Relaxed structures: Pt3NiSi4

Biaxial strain was applied to Pt3NiSi4 in the (001) plane. Positive strain is tensile. Indices refer to the conventional cell of the ordered crystal (Pm). The atoms and the rest of the lattice relaxed, so that the only stress is the imposed one.

Pt3NiSi4 (Pm), +3% biaxial strain in the (001) plane, relaxed in PBE (VASP):
{"group": "Pm", "cell": {"a": 5.668, "b": 3.678, "c": 5.775, "beta": 90.16}, "sites": [["Ni", "1a", 0.4942, 0, 0.3019], ["Pt", "1a", 0.9958, 0, 0.1979], ["Pt", "1b", 0.0077, 0.5, 0.8074], ["Pt", "1b", 0.5035, 0.5, 0.6804], ["Si", "1a", 0.1876, 0, 0.5819], ["Si", "1a", 0.6653, 0, 0.9242], ["Si", "1b", 0.3293, 0.5, 0.0989], ["Si", "1b", 0.8165, 0.5, 0.4073]]}

Pt3NiSi4 (Pm), +3% biaxial strain in the (001) plane, other dimensions held, relaxed in PBE (VASP):
{"group": "Pm", "cell": {"a": 5.668, "b": 3.678, "c": 5.942, "beta": 90.21}, "sites": [["Ni", "1a", 0.4923, 0, 0.2993], ["Pt", "1a", 0.9938, 0, 0.2007], ["Pt", "1b", 0.0099, 0.5, 0.8063], ["Pt", "1b", 0.5063, 0.5, 0.6829], ["Si", "1a", 0.1895, 0, 0.5794], ["Si", "1a", 0.6678, 0, 0.9266], ["Si", "1b", 0.3263, 0.5, 0.0952], ["Si", "1b", 0.8141, 0.5, 0.4096]]}
